Relaxed structures: Fe3CoPt2Ni2

In Fe3CoPt2Ni2, every Fe atom was replaced by Cu, Mo or Ru. Each began in the structure of Fe3CoPt2Ni2, and the atoms and the lattice relaxed within its symmetry.

Mo3CoPt2Ni2 (Pmmm), held on the lattice of Fe3CoPt2Ni2, relaxed in PBEsol (VASP):
{"group": "Pmmm", "cell": {"a": 3.654, "b": 3.672, "c": 7.17}, "sites": [["Co", "1e", 0, 0.5, 0], ["Mo", "1d", 0.5, 0, 0.5], ["Mo", "2t", 0.5, 0.5, 0.2447], ["Ni", "1b", 0.5, 0, 0], ["Ni", "1g", 0, 0.5, 0.5], ["Pt", "2q", 0, 0, 0.239]]}
